Ta2NbPt3Al6 (Cmmm)

Ta2NbPt3Al6 was built from NbCoAl2 (P4/mmm) by replacing Co by Pt, then replacing 66.7% of the Nb by Ta in an ordered pattern.

Method
r2SCAN: meta-GGA DFT (our DFT code), gave the structure
HSE06: hybrid DFT (our DFT code), relaxed for itself
PBEsol: plane-wave DFT (our DFT code), relaxed for itself
PET-OMat-S: machine-learned potential, relaxed for itself

Computing times, on virtual CPUs of a shared AMD EPYC server
Method | k-points | One run
r2SCAN (our DFT code) | 8×8×4 | 88 s on 1 CPU
PBEsol (our DFT code) | 8×8×4 | 70 s on 1 CPU
MS2 (VASP) | 8×8×4 | not given
HISS (our DFT code) | 8×8×4 | 62 s on 8 CPUs
HSE06 (our DFT code) | 8×8×4 | 65 s on 8 CPUs
PET-OMat-S | n/a | under 1 s on 1 CPU
PBEsol+DMFT (w2dynamics) | 10×10×4 | not given
One run is the wall time to compute the 12-atom cell from scratch, at fixed geometry with those k-points, plus any analysis of its bands, orbitals and charges, which differs between methods. DMFT's k-points and times are for primitive cells, which can have fewer atoms, and one run covers its bands and all the iterations of its loop.

HSE06 tends to make a metal's bands too wide and its moments too large, so a GGA is often nearer to measurement. The density of states is a broadened average over interpolated bands, and can be 20% or more from the value at the Fermi level itself.

Structure
The crystal is orthorhombic, Cmmm (No. 65), with a = 4.080 Å, b = 12.173 Å, c = 7.480 Å. Its sites are Al 8n (0, 0.3331, 0.272), 4k (0, 0, 0.272); Pt 4j (0, 0.1666, 1/2), 2c (0, 1/2, 1/2); Ta 4i (0, 0.1680, 0); Nb 2b (0, 1/2, 0).

Properties
Property | Method and value
Formation energy (eV/atom) | r2SCAN gives −0.660, HSE06 gives −0.727, PBEsol gives −0.606, PET-OMat-S gives −0.605
Volume per atom (Å³) | r2SCAN gives 15.48, HSE06 gives 15.45, PBEsol gives 15.32, PET-OMat-S gives 15.74
Bulk modulus (GPa) | PBEsol gives 180, PET-OMat-S gives 161
Density of states within 0.4 eV of E_F (states/eV per atom) | r2SCAN gives 0.42, HSE06 gives 0.36, PBEsol gives 0.44

It has no band gap in r2SCAN. It has none in HISS or HSE06 either. Dynamical mean-field theory (PBEsol+DMFT in w2dynamics; U = 3 eV and J = 0.48 eV on Nb d) describes the paramagnet at 600 K. Such results depend on U and J. The paramagnet is a Fermi liquid. It has a mass enhancement of 1.0 and no large unscreened d moment.

Stability
At 0 K, r2SCAN finds it unstable, with imaginary vibration at the zone centre (down to 57i cm⁻¹).